Relaxed structures: TaMoN2

One point defect at a time was put into TaMoN2: Mo vacancy; Ta-on-Mo antisite. The perfect cell has 36 atoms. Its lattice was held, and the atoms relaxed.

A neutral Ta-on-Mo antisite in TaMoN2 (P-3m1), 36-atom cell, relaxed in PBE (VASP):
{"group": "R-3m", "cell": {"a": 8.686, "c": 17.367}, "sites": [["Mo", "6c", 0, 0, 0.3337], ["Mo", "18f", 0, 0.3371, 0], ["N", "18h", 0.111, 0.2219, 0.4167], ["N", "18h", 0.1111, 0.2221, 0.0826], ["N", "18h", 0.1111, 0.2221, 0.7492], ["Ta", "3a", 0, 0, 0], ["Ta", "3b", 0, 0, 0.5], ["Ta", "6c", 0, 0, 0.1673], ["Ta", "18g", 0, 0.334, 0.5]]}
